Computed properties of TiIn3C3 (P63/mmc)

TiIn3C3 was built from ScGa3C3 (P63/mmc; itself made from ScAl3C3 by substitution) by replacing Ga by In, then replacing Sc by Ti.

We optimised the atoms and lattice with plane-wave PBEsol, keeping the symmetry. For comparison we relaxed it with the hybrid HSE06 and the machine-learned potential PET-OMat-S.

Computing times, on virtual CPUs of a shared Intel Xeon server
Method | k-points | One run
PBEsol | 10×10×2 | 3.3 min on 1 CPU
HISS | 10×10×2 | 5.5 min on 16 CPUs
HSE06 | 10×10×2 | 4.5 min on 16 CPUs
PET-OMat-S | n/a | under 1 s on 1 CPU
PBEsol+DMFT (w2dynamics) | 12×12×2 | not given
One run is the wall time to compute the 14-atom cell from scratch, at fixed geometry with those k-points, plus any analysis of its bands, orbitals and charges, which differs between methods. DMFT's k-points and times are for primitive cells, which can have fewer atoms, and one run covers its bands and all the iterations of its loop.

A machine-learned potential finds that this structure, once disturbed, distorts and gains at least 153 meV per atom. The formation energy's elemental references include diamond-cubic C. HSE06 tends to make a metal's bands too wide and its moments too large, so a GGA is often nearer to measurement. The density of states is a broadened average over interpolated bands, and can be 20% or more from the value at the Fermi level itself. A review of the runs doubts the band gap, density of states, formation energy and volume per atom from HISS and HSE06, as a missing or small moment may come from starting with too little spin, or none.

Property | Method and value
Formation energy (eV/atom) | PBEsol gives 0.761, HSE06 gives 0.783, PET-OMat-S gives 0.749
Volume per atom (Å³) | PBEsol gives 15.00, HSE06 gives 15.25, PET-OMat-S gives 15.54
Bulk modulus (GPa) | PBEsol gives 109, PET-OMat-S gives 96
Density of states within 0.4 eV of E_F (states/eV per atom) | PBEsol gives 0.47, HSE06 gives 0.32

It has no band gap in PBEsol. It has none in HISS or HSE06 either. Dynamical mean-field theory (PBEsol+DMFT in w2dynamics; U = 3.7 eV and J = 0.57 eV on Ti d) describes the paramagnet at 600 K. Such results depend on U and J. The paramagnet is a Fermi liquid. It has a mass enhancement of 1.2 and no large unscreened d moment.

At 0 K, PET-OMat-S finds it unstable, with imaginary vibration at the zone centre (down to 296i cm⁻¹). In PBEsol it is unstable against its elements.

The crystal is hexagonal (P63/mmc). Its primitive cell in fractional coordinates:
a, b, c = 3.55, 3.55, 19.244 Å; α, β, γ = 90°, 90°, 120°
C 0.3333 0.6667 0.25
C 0.6667 0.3333 0.75
C 0.6667 0.3333 0.4397
C 0.3333 0.6667 0.9397
C 0.6667 0.3333 0.0603
C 0.3333 0.6667 0.5603
Ti 0 0 0
Ti 0 0 0.5
In 0.3333 0.6667 0.3825
In 0.6667 0.3333 0.6175
In 0.6667 0.3333 0.8825
In 0.3333 0.6667 0.75
In 0.3333 0.6667 0.1175
In 0.6667 0.3333 0.25